Monoclinic InGa3Al2P2As4 from first principles

This crystal was modelled from Ga2AlPAs2 (Pm; itself made from GaAs by substitution) by replacing 25% of the Ga by In in an ordered pattern.

VASP relaxed the cell in PBEsol, with PBE PAW potentials (Al, P, Ga_d, As, In_d), a 450 eV cutoff, Gaussian smearing of 0.02 eV. That geometry also served for the hybrid HSE06@PBE (GPAW). A copy was also relaxed with the machine-learned potential PET-MAD-S 1.6.

Computing times, on virtual CPUs of a shared server
Method | k-points | One run
PBEsol (VASP) | 4×7×3 | not given
HSE06@PBE (GPAW) | 2×4×2 | 2.5 min on 2 CPUs
PET-MAD-S 1.6 | n/a | under 1 s on 1 CPU
One run is the wall time to compute the 12-atom cell from scratch, at fixed geometry with those k-points, plus any analysis of its bands, orbitals and charges, which differs between methods.

The formation energy's elemental references include orthorhombic P.

data_InGa3Al2P2As4
_symmetry_space_group_name_H-M 'Pm'
_symmetry_Int_Tables_number 6
_cell_length_a 6.945
_cell_length_b 4.008
_cell_length_c 9.804
_cell_angle_alpha 90
_cell_angle_beta 90.11
_cell_angle_gamma 90
loop_
_atom_site_label
_atom_site_fract_x
_atom_site_fract_y
_atom_site_fract_z
Al1 0.6572 0 0.6638
Al2 0.1779 0.5 0.6624
P1 0.3336 0 0.5826
P2 0.1836 0.5 0.9038
In1 0.0069 0 0.9941
Ga1 0.3344 0 0.3411
Ga2 0.4926 0.5 0.0003
Ga3 0.8306 0.5 0.3379
As1 0.001 0 0.26
As2 0.651 0 0.9136
As3 0.4968 0.5 0.252
As4 0.8344 0.5 0.5885

Method | Band gap (eV) | Formation energy (eV/atom) | Volume per atom (Å³) | Bulk modulus (GPa)
PBEsol | 0.86 | −0.356 | 22.74 | n/a
HSE06@PBE | 1.70 | n/a | n/a | n/a
PET-MAD-S 1.6 | n/a | −0.506 | 22.88 | 67

In PBEsol the gap is direct; the conduction edge is mainly Ga s and As s.

At 0 K, PET-MAD-S 1.6 finds no imaginary vibration in a supercell of 48 atoms.